Tetragonal Hf4CrCN4 from first principles

Hf4CrCN4 was derived from Ti4CrCN4 (I4mm; itself made from TiN by substitution) by replacing Ti by Hf.

How was it computed?
We optimised the atoms and lattice with plane-wave PBEsol in VASP, keeping the symmetry. For comparison we relaxed it with the machine-learned potential SevenNet-l3i5.

Computing times, on virtual CPUs of a shared Intel Xeon server
Method | k-points | One run
PBEsol (VASP) | 11×11×11 | not given
r2SCAN (VASP) | 11×11×11 | not given
MS0 (VASP) | 11×11×11 | not given
HSE06 (VASP) | 6×6×6 | not given
SevenNet-l3i5 | n/a | under 1 s on 1 CPU
PBEsol+DMFT (w2dynamics) | 12×12×12 | 6.9 min on 8 CPUs
One run is the wall time to compute the 10-atom cell from scratch, at fixed geometry with those k-points, plus any analysis of its bands, orbitals and charges, which differs between methods. DMFT's k-points and times are for primitive cells, which can have fewer atoms, and one run covers its bands and all the iterations of its loop.

The formation energy's elemental references include diamond-cubic C. The density of states is a broadened average over interpolated bands, and can be 20% or more from the value at the Fermi level itself. The spins were started parallel, and another order may lie lower.

Where are the atoms?
The crystal is tetragonal (I4mm). Its primitive cell in extended XYZ format, in Å:
10
Lattice="0 -3.1655 0 -3.1655 0 0 1.5828 -1.5828 -11.1042" pbc="T T T"
C -1.583 -1.583 -0.027
N 0 -3.166 -2.339
N -1.583 -1.583 -4.446
N 0 -3.166 -6.573
N -1.583 -1.583 -8.831
Hf 0 -3.166 -0.024
Hf -1.583 -1.583 -2.323
Hf -1.583 -1.583 -6.524
Hf 0 -3.166 -8.883
Cr 0 -3.166 -4.448

What does the calculation predict?
Property | PBEsol | SevenNet-l3i5
Formation energy (eV/atom) | −1.516 | −1.353
Spin moment per atom (μB) | 0.28 | n/a
Volume per atom (Å³) | 11.13 | 11.59
Bulk modulus (GPa) | n/a | 258
Density of states at E_F (states/eV per atom) | 0.29 | n/a

It has no band gap in PBEsol, and the states at the Fermi level are mainly Hf d and Cr d. Dynamical mean-field theory (PBEsol+DMFT in w2dynamics; U = 5.7 eV and J = 0.7 eV on Cr d; a static U of 6 eV on N p) describes the paramagnet at 600 K. Such results depend on U and J, and some true Mott insulators stay metals. The paramagnet is a bad metal, in which d electrons of Cr scatter too strongly to form quasiparticles, so it has no mass enhancement. It has unscreened d moments of up to 3.0 μB.

What is known of its stability?
At 0 K, SevenNet-l3i5 finds it unstable, with imaginary vibration in a supercell of 40 atoms (down to 256i cm⁻¹).